Relaxed structures: BaLaGaO4

Films of BaLaGaO4 with (100) faces were cut to different thicknesses. Each has the bulk's composition, and bare surfaces. The in-plane lattice was held at the bulk's, and all atoms relaxed.

The (100) surface of BaLaGaO4 (I4mm), 4.0 Å film, relaxed in PBE (VASP):
14
Lattice="12.9954 0 0 0 3.9714 0 0 0 14.9857" pbc="T T F"
O 0.243 0 6.061
Ba 11.151 1.986 6.093
O 6.447 0 6.785
O 8.516 1.986 6.793
La 1.964 1.986 6.903
Ga 6.318 1.986 7.016
O 4.347 1.986 7.194
O 10.844 0 7.791
Ga 12.816 0 7.97
La 8.461 0 8.083
O 2.019 0 8.193
O 12.945 1.986 8.201
Ba 4.653 0 8.893
O 6.741 1.986 8.925

The (100) surface of BaLaGaO4 (I4mm), 6.0 Å film, relaxed in PBE (VASP):
21
Lattice="12.9954 0 0 0 3.9714 0 0 0 16.9714" pbc="T T F"
O 0.089 0 6.326
Ba 11.188 1.986 6.439
O 6.71 0 6.469
Ga 6.844 1.986 6.601
La 1.765 1.986 6.654
O 3.809 1.986 6.695
O 8.728 1.986 6.863
O 1.899 0 8.486
Ba 4.579 0 8.486
La 8.422 0 8.486
O 10.899 0 8.486
Ga 12.917 0 8.486
O 6.514 1.986 8.486
O 12.958 1.986 8.486
O 8.728 1.986 10.109
La 1.765 1.986 10.318
O 3.809 1.986 10.277
Ga 6.844 1.986 10.371
O 6.71 0 10.502
Ba 11.188 1.986 10.532
O 0.089 0 10.646

The (100) surface of BaLaGaO4 (I4mm), 7.9 Å film, relaxed in PBE (VASP):
28
Lattice="12.9954 0 0 0 3.9714 0 0 0 18.9571" pbc="T T F"
O 0.407 0 6.209
Ba 11.22 1.986 6.338
O 6.463 0 6.5
La 1.872 1.986 6.736
O 4.17 1.986 6.719
Ga 6.055 1.986 6.682
O 8.774 1.986 6.972
La 8.293 0 8.122
O 10.99 0 8.123
O 0.107 1.986 8.348
Ga 0.037 0 8.373
O 2.048 0 8.406
O 6.476 1.986 8.562
Ba 4.564 0 8.744
Ba 11.062 1.986 10.213
O 12.973 0 10.395
O 6.604 0 10.609
Ga 6.535 1.986 10.584
O 8.545 1.986 10.551
La 1.795 1.986 10.835
O 4.492 1.986 10.834
O 2.276 0 11.985
La 8.37 0 12.221
O 10.668 0 12.238
Ga 12.553 0 12.275
O 12.961 1.986 12.457
Ba 4.723 0 12.619
O 6.904 1.986 12.748

The (100) surface of BaLaGaO4 (I4mm), 9.9 Å film, relaxed in PBE (VASP):
35
Lattice="12.9954 0 0 0 3.9714 0 0 0 20.9428" pbc="T T F"
O 0.457 0 6.215
Ba 11.173 1.986 6.388
O 6.499 0 6.483
O 4.176 1.986 6.642
Ga 6.098 1.986 6.64
La 1.878 1.986 6.695
O 8.772 1.986 6.988
La 8.32 0 8.205
O 11.012 0 8.17
Ga 12.979 0 8.378
O 0.1 1.986 8.37
O 1.993 0 8.48
O 6.484 1.986 8.535
Ba 4.578 0 8.666
O 0.01 0 10.471
O 6.683 0 10.471
La 1.66 1.986 10.471
O 3.847 1.986 10.471
Ga 6.848 1.986 10.471
O 8.71 1.986 10.471
Ba 11.132 1.986 10.471
Ba 4.578 0 12.277
O 6.484 1.986 12.408
O 1.993 0 12.463
Ga 12.979 0 12.565
O 0.1 1.986 12.573
La 8.32 0 12.737
O 11.012 0 12.773
O 8.772 1.986 13.954
La 1.878 1.986 14.248
O 4.176 1.986 14.301
Ga 6.098 1.986 14.303
O 6.499 0 14.46
Ba 11.173 1.986 14.555
O 0.457 0 14.728
